K2OsF5Br (I4mm)

This crystal was built from K2OsCl5Br (I4mm; itself made from K2OsCl6 by substitution) by replacing Cl by F.

How was it computed?
PBE: plane-wave DFT (GPAW), gave the structure
SevenNet-l3i5: machine-learned potential, relaxed for itself

Computing times, on virtual CPUs of a shared server
Method | k-points | One run
PBE (GPAW) | 6×6×6 | 3.3 min on 4 CPUs
HSE06 (VASP) | 3×3×3 | not given
SevenNet-l3i5 | n/a | under 1 s on 1 CPU
One run is the wall time to compute the 9-atom cell from scratch, at fixed geometry with those k-points, plus any analysis of its bands, orbitals and charges, which differs between methods.

A machine-learned potential finds that this structure, once disturbed, distorts and gains at least 36 meV per atom. The density of states is a broadened average over interpolated bands, and can be 20% or more from the value at the Fermi level itself. The formation energy's elemental references include the Br2 molecule. The spins were started parallel, and another order may lie lower.

Where are the atoms?
{"space_group": "I4mm (No. 107)", "abc_angstrom": [6.476, 6.476, 9.017], "angles": [90, 90, 90], "sites": [["F", "8c", 0.2135, 0.2135, 0.0063], ["F", "2a", 0, 0, 0.7876], ["K", "4b", 0, 0.5, 0.198], ["Br", "2a", 0, 0, 0.2831], ["Os", "2a", 0, 0, 0.0083]]}

What is known of its stability?
At 0 K, SevenNet-l3i5 finds it unstable, with imaginary vibration at the zone centre (down to 43i cm⁻¹).

What does the calculation predict?
Property | Method and value
Formation energy (eV/atom) | PBE gives −2.017, SevenNet-l3i5 gives −2.074
Spin moment per atom (μB) | PBE gives 0.22
Volume per atom (Å³) | PBE gives 21.01, SevenNet-l3i5 gives 20.36
Density of states at E_F (states/eV per atom) | PBE gives 0.59

It has no band gap in PBE, and the states at the Fermi level are mainly Os d. Local-orbital RPBE in the program SIESTA disagrees on the volume per atom, giving 22.83 Å³.